Crystal record: Ca2ScBiSn2O9 (Cmmm)

Ca2ScBiSn2O9 was built from Ba2ScBiTi2O9 (Cmmm) by replacing Ti by Pb, then replacing Pb by Sn, then replacing Ba by Ca.

Method
We optimised the atoms and lattice with plane-wave r2SCAN in VASP, keeping the symmetry. We then ran the hybrid HSE06 (VASP) on the result. For comparison we relaxed it with PBEsol (VASP).

Computing times, on virtual CPUs of a shared Intel Xeon server
Method | k-points | One run
r2SCAN (VASP) | 5×5×7 | 3.8 min on 8 CPUs
PBEsol (VASP) | 5×5×7 | 3.3 min on 6 CPUs
MS2 (VASP) | 5×5×7 | 11 min on 2 CPUs
OFR2 (VASP) | 5×5×7 | 5 min on 4 CPUs
HSE06 (VASP) | 3×3×4 | 66 min on 16 CPUs
One run is the wall time to compute the 15-atom cell from scratch, at fixed geometry with those k-points, plus any analysis of its bands, orbitals and charges, which differs between methods. Semilocal runs correct the energies, forces and stresses of HSE06 (VASP) for a coarse k-mesh, and a single run's time leaves them out.

A machine-learned potential finds that this structure, once disturbed, distorts and gains at least 138 meV per atom. Spin-orbit coupling is left out of the properties listed below, though the crystal holds Bi. Optical values are for the mean permittivity over polarisations, from direct transitions, broadened by 0.1 eV or more, and lack excitons, local fields and phonons. They have a k-mesh of their own (8×8×10), which can leave them a few per cent off. For HSE06 they come from the transitions of r2SCAN, all moved by the difference between the direct gaps, which can jump by a few tenths of an eV where that gap changes its k-point or its bands. The onset of absorption is not the band gap. In tests on known crystals, it was typically 23% too low in PBEsol and 8% too low in r2SCAN, but 9% too high with the hybrid HSE06. In tests on transparent crystals, the index at 589 nm was typically 11% too high in PBEsol and 6% too high in r2SCAN, and 3 or 4% off with the hybrid HSE06. The HSE06 k-mesh is coarse, which can put its gap about 0.05 eV off.

Structure
The crystal is orthorhombic (Cmmm). Its primitive cell in extended XYZ format, in Å:
15
Lattice="2.8393 -8.6258 0 2.8393 8.6258 0 0 0 4.0464" pbc="T T T"
O 2.839 0 0
O 1.42 4.313 2.023
O 1.42 -4.313 2.023
O 2.839 -6.037 0
O 2.839 6.037 0
O 1.412 1.447 2.023
O 4.267 -1.447 2.023
O 1.412 -1.447 2.023
O 4.267 1.447 2.023
Sc 2.839 0 2.023
Sn 2.839 -5.721 2.023
Sn 2.839 5.721 2.023
Ca 2.839 -2.506 0
Ca 2.839 2.506 0
Bi 0 0 0

Stability
At 0 K, the machine-learned potential MACE-MPA-0 finds it unstable, with imaginary vibration at the zone centre (down to 199i cm⁻¹).

Properties
Property | r2SCAN | HSE06 | PBEsol
Band gap (eV) | 2.58 | 3.40 | 2.15
Formation energy (eV/atom) | −2.348 | n/a | −2.213
Volume per atom (Å³) | 13.21 | n/a | 13.16
Onset of strong absorption (10 per μm), in eV | 3.37 | 4.15 | 3.01
Reflectance at 589 nm (%) | 15.9 | 13.8 | 19.2

In r2SCAN the gap is indirect; the valence edge is mainly O p; the conduction edge is mainly Bi p and O p.